Relaxed structures: HfZrRuRh

One point defect at a time was put into HfZrRuRh: Hf-on-Zr antisite; Hf vacancy; Zr-on-Hf antisite. The perfect cell has 32 atoms. Its lattice was held, and the atoms relaxed.

A neutral Hf-on-Zr antisite in HfZrRuRh (F-43m), 32-atom cell, relaxed in r2SCAN:
{"group": "F-43m", "cell": {"a": 13.015}, "sites": [["Hf", "4a", 0, 0, 0], ["Hf", "4b", 0, 0, 0.5], ["Hf", "4d", 0.25, 0.25, 0.75], ["Hf", "24g", 0.0003, 0.25, 0.75], ["Rh", "16e", 0.1249, 0.1249, 0.3751], ["Rh", "16e", 0.1263, 0.1263, 0.8737], ["Ru", "16e", 0.1248, 0.1248, 0.1248], ["Ru", "16e", 0.1253, 0.1253, 0.6253], ["Zr", "4c", 0.25, 0.25, 0.25], ["Zr", "24f", 0, 0, 0.2498]]}

A neutral Hf-on-Zr antisite in HfZrRuRh (F-43m), 32-atom cell, relaxed in PBEsol:
{"group": "F-43m", "cell": {"a": 12.923}, "sites": [["Hf", "4a", 0, 0, 0], ["Hf", "4b", 0, 0, 0.5], ["Hf", "4d", 0.25, 0.25, 0.75], ["Hf", "24g", 0.0002, 0.25, 0.75], ["Rh", "16e", 0.1248, 0.1248, 0.3752], ["Rh", "16e", 0.1261, 0.1261, 0.8739], ["Ru", "16e", 0.1249, 0.1249, 0.1249], ["Ru", "16e", 0.1253, 0.1253, 0.6253], ["Zr", "4c", 0.25, 0.25, 0.25], ["Zr", "24f", 0, 0, 0.2498]]}

A neutral Hf vacancy in HfZrRuRh (F-43m), 32-atom cell, relaxed in r2SCAN:
{"group": "F-43m", "cell": {"a": 13.015}, "sites": [["Hf", "4b", 0, 0, 0.5], ["Hf", "24g", 0.0013, 0.25, 0.25], ["Rh", "16e", 0.1216, 0.1216, 0.3784], ["Rh", "16e", 0.1285, 0.1285, 0.8715], ["Ru", "16e", 0.1247, 0.1247, 0.6247], ["Ru", "16e", 0.1294, 0.1294, 0.1294], ["Zr", "4c", 0.25, 0.25, 0.25], ["Zr", "4d", 0.25, 0.25, 0.75], ["Zr", "24f", 0, 0, 0.2394]]}

A neutral Hf vacancy in HfZrRuRh (F-43m), 32-atom cell, relaxed in PBEsol:
{"group": "F-43m", "cell": {"a": 12.923}, "sites": [["Hf", "4b", 0, 0, 0.5], ["Hf", "24g", 0.0011, 0.25, 0.25], ["Rh", "16e", 0.1223, 0.1223, 0.3777], ["Rh", "16e", 0.1271, 0.1271, 0.8729], ["Ru", "16e", 0.1247, 0.1247, 0.6247], ["Ru", "16e", 0.1283, 0.1283, 0.1283], ["Zr", "4c", 0.25, 0.25, 0.25], ["Zr", "4d", 0.25, 0.25, 0.75], ["Zr", "24f", 0, 0, 0.2404]]}

A neutral Zr-on-Hf antisite in HfZrRuRh (F-43m), 32-atom cell, relaxed in r2SCAN:
{"group": "F-43m", "cell": {"a": 13.015}, "sites": [["Hf", "4b", 0, 0, 0.5], ["Hf", "24g", 0.0002, 0.25, 0.25], ["Rh", "16e", 0.1248, 0.1248, 0.3752], ["Rh", "16e", 0.1264, 0.1264, 0.8736], ["Ru", "16e", 0.1248, 0.1248, 0.6248], ["Ru", "16e", 0.1254, 0.1254, 0.1254], ["Zr", "4a", 0, 0, 0], ["Zr", "4c", 0.25, 0.25, 0.25], ["Zr", "4d", 0.25, 0.25, 0.75], ["Zr", "24f", 0, 0, 0.2501]]}

A neutral Zr-on-Hf antisite in HfZrRuRh (F-43m), 32-atom cell, relaxed in PBEsol:
{"group": "F-43m", "cell": {"a": 12.923}, "sites": [["Hf", "4b", 0, 0, 0.5], ["Hf", "24g", 0.0002, 0.25, 0.25], ["Rh", "16e", 0.1248, 0.1248, 0.3752], ["Rh", "16e", 0.1261, 0.1261, 0.8739], ["Ru", "16e", 0.1248, 0.1248, 0.6248], ["Ru", "16e", 0.1253, 0.1253, 0.1253], ["Zr", "4a", 0, 0, 0], ["Zr", "4c", 0.25, 0.25, 0.25], ["Zr", "4d", 0.25, 0.25, 0.75], ["Zr", "24f", 0, 0, 0.25]]}
